Trigonal Mo2CoPdSi2 from first principles

This crystal was built from Mo2CoNiSi2 (R-3m; itself made from NiSi2 by substitution) by replacing Ni by Pd.

Method
VASP relaxed the cell in PBEsol, with PBE PAW potentials (Si, Co, Mo_sv, Pd), a 450 eV cutoff, Gaussian smearing of 0.1 eV. That geometry also served for r2SCAN (VASP).

Computing times, on virtual CPUs of a shared server
Method | k-points | One run
PBEsol (VASP) | 11×11×11 | 2.7 min on 4 CPUs
r2SCAN (VASP) | 11×11×11 | 17 min on 4 CPUs
One run is the wall time to compute the 6-atom cell from scratch, at fixed geometry with those k-points, plus any analysis of its bands, orbitals and charges, which differs between methods.

A machine-learned potential finds that this structure, once disturbed, distorts and gains at least 401 meV per atom. The density of states is a broadened average over interpolated bands, and can be 20% or more from the value at the Fermi level itself. The properties listed below are for a state with no moment on Co.

Properties
Formation energy (eV/atom): PBEsol gives 0.264
Volume per atom (Å³): PBEsol gives 15.46
Density of states at E_F (states/eV per atom): PBEsol gives 0.67, r2SCAN gives 0.60

It has no band gap in PBEsol, and the states at the Fermi level are mainly Mo d and Pd d. The machine-learned potential MACE-MPA-0 has no result, as its cell changes shape by over a third as it relaxes.

Stability
At 0 K, local-orbital LDA in the program SIESTA finds no imaginary vibration at the zone centre. In PBEsol it is unstable against its elements.

Structure
{"space_group": "R-3m (No. 166, hexagonal axes)", "abc_angstrom": [4.147, 4.147, 18.677], "angles": [90, 90, 120], "sites": [["Si", "6c", 0, 0, 0.3687], ["Co", "3a", 0, 0, 0], ["Pd", "3b", 0, 0, 0.5], ["Mo", "6c", 0, 0, 0.1264]]}